Relaxed structures: WMoN2

Biaxial strain was applied to WMoN2 in the (11-20) plane. Positive strain is tensile. The atoms and the rest of the lattice relaxed, so that the only stress is the imposed one.

WMoN2 (P3m1), -0.75% biaxial strain in the (11-20) plane, relaxed in PBE (VASP):
{"group": "Cm", "cell": {"a": 5.052, "b": 2.967, "c": 6.308, "beta": 90.0}, "sites": [["Mo", "2a", 0.3316, 0, 0.3469], ["N", "2a", 0.1687, 0.5, 0.5292], ["N", "2a", 0.3314, 0, 0.0313], ["W", "2a", 0.1683, 0.5, 0.8425]]}

WMoN2 (P3m1), +0.75% biaxial strain in the (11-20) plane, relaxed in PBE (VASP):
{"group": "Cm", "cell": {"a": 5.129, "b": 2.911, "c": 6.403, "beta": 90.0}, "sites": [["Mo", "2a", 0.165, 0.5, 0.6538], ["N", "2a", 0.1647, 0.5, 0.9688], ["N", "2a", 0.3355, 0, 0.4696], ["W", "2a", 0.3349, 0, 0.1578]]}

WMoN2 (P3m1), +1.5% biaxial strain in the (11-20) plane, relaxed in PBE (VASP):
{"group": "Cm", "cell": {"a": 5.167, "b": 2.883, "c": 6.451, "beta": 90.0}, "sites": [["Mo", "2a", 0.1632, 0.5, 0.654], ["N", "2a", 0.1623, 0.5, 0.9689], ["N", "2a", 0.3379, 0, 0.4692], ["W", "2a", 0.3365, 0, 0.1579]]}

WMoN2 (P3m1), +1.5% biaxial strain in the (11-20) plane, other dimensions held, relaxed in PBE (VASP):
{"group": "Cm", "cell": {"a": 5.167, "b": 2.939, "c": 6.451, "beta": 90.0}, "sites": [["Mo", "2a", 0.1651, 0.5, 0.6532], ["N", "2a", 0.165, 0.5, 0.9696], ["N", "2a", 0.3351, 0, 0.4696], ["W", "2a", 0.3348, 0, 0.1577]]}
